Computed properties of ZrZn2Ga (Fm-3m)

This crystal was derived from ZrCu2Ga (Fm-3m) by replacing Cu by Zn.

How was it computed?
Our DFT code relaxed the cell in r2SCAN, with our DFT code's soft PAW datasets, plane waves to 500 eV, Gaussian smearing of 0.1 eV. A copy was also relaxed with the hybrid HSE06 (our DFT code).

Computing times, on virtual CPUs of a shared AMD EPYC server
Method | k-points | One run
r2SCAN (our DFT code) | 11×11×11 | 26 s on 1 CPU
MS-PBEl (VASP) | 11×11×11 | not given
r2SCAN (our DFT code, second run) | 11×11×11 | 14 s on 1 CPU
HSE06 (our DFT code) | 9×9×9 | 30 s on 4 CPUs
HISS+SOC (our DFT code) | 9×9×9 | 81 s on 16 CPUs
One run is the wall time to compute the 4-atom cell from scratch, at fixed geometry with those k-points, plus any analysis of its bands, orbitals and charges, which differs between methods.

A machine-learned potential finds that this structure, once disturbed, distorts and gains at least 241 meV per atom. The plasma energy is the unscreened one, from the bands' slopes on the Fermi surface, which was sampled on a fine grid of its own, and not on the k-mesh. It is not the plasmon's energy, which is shifted by transitions between bands. Among metals that have been measured, Drude fits to optical data mostly come within 10% of such values for simple and noble metals. They are up to about 40% lower for transition metals and their compounds, and lower still for strongly correlated ones. The product ρλ of resistivity and mean free path follows from the Fermi surface alone, which was sampled on a fine grid of its own, and not on the k-mesh. It assumes one mean free path λ for all electrons, and gives neither ρ nor λ by itself. The smaller it is, the less resistivity a thin film's or wire's surfaces add. As a guide to real films it is rough: among metals that have been measured, fits to resistivity against thickness match it for some, and are larger for most, at times tenfold. HSE06 tends to make a metal's bands too wide and its moments too large, so a GGA is often nearer to measurement.

Where are the atoms?
The crystal is cubic (Fm-3m). Its primitive cell in extended XYZ format, in Å:
4
Lattice="0 3.211 3.211 3.211 0 3.211 3.211 3.211 0" pbc="T T T"
Zn 1.606 1.606 1.606
Zn 4.817 4.817 4.817
Ga 3.211 3.211 3.211
Zr 0 0 0

What does the calculation predict?
Property | r2SCAN | HSE06
Formation energy (eV/atom) | −0.043 | −0.016
Volume per atom (Å³) | 16.55 | 16.93
Drude plasma energy (mean over directions), in eV | 6.82 | n/a
Resistivity times mean free path, ρλ (mean over directions), in 10⁻¹⁶ Ω m² | 8.0 | n/a

It has no band gap in r2SCAN, and the states at the Fermi level are mainly Zr d. It has none in HSE06 or HISS+SOC either.

What is known of its stability?
At 0 K, PBEsol in our DFT code finds it unstable against strain.